Relaxed structures: AlInN2

Films of AlInN2 with (110) faces were cut to different thicknesses. Each has the bulk's composition, and bare surfaces. Indices refer to the conventional cell of the ordered crystal (P4/mmm). On the cubic axes of the simpler crystal in which In and Al aren't told apart, (110) is of the type {100}. The in-plane lattice was held at the bulk's, and all atoms relaxed.

The (110) surface of AlInN2 (P4/mmm), 4.4 Å film, relaxed in PBEsol (Quantum ESPRESSO):
8
Lattice="4.4058 0 0 0 4.4049 0 0 0 15.2053" pbc="T T F"
N 0 0 6.413
In 0 2.202 6.388
N 2.203 2.202 6.594
Al 2.203 0 6.684
Al 2.203 2.202 8.522
N 2.203 0 8.611
In 0 0 8.817
N 0 2.202 8.793

The (110) surface of AlInN2 (P4/mmm), 6.6 Å film, relaxed in PBEsol (Quantum ESPRESSO):
12
Lattice="4.4058 0 0 0 4.4049 0 0 0 17.4107" pbc="T T F"
N 0 0 6.393
In 0 2.202 6.385
Al 2.203 0 6.745
N 2.203 2.202 6.706
In 0 0 8.705
N 2.203 0 8.705
N 0 2.202 8.705
Al 2.203 2.202 8.705
Al 2.203 0 10.666
N 2.203 2.202 10.705
N 0 0 11.018
In 0 2.202 11.025

The (110) surface of AlInN2 (P4/mmm), 8.8 Å film, relaxed in PBEsol (Quantum ESPRESSO):
16
Lattice="4.4058 0 0 0 4.4049 0 0 0 19.616" pbc="T T F"
N 0 0 6.39
In 0 2.202 6.376
N 2.203 2.202 6.741
Al 2.203 0 6.79
In 0 0 8.699
N 0 2.202 8.692
Al 2.203 2.202 8.738
N 2.203 0 8.77
N 2.203 2.202 10.846
N 0 0 10.924
Al 2.203 0 10.879
In 0 2.202 10.917
Al 2.203 2.202 12.826
N 2.203 0 12.875
In 0 0 13.24
N 0 2.202 13.226
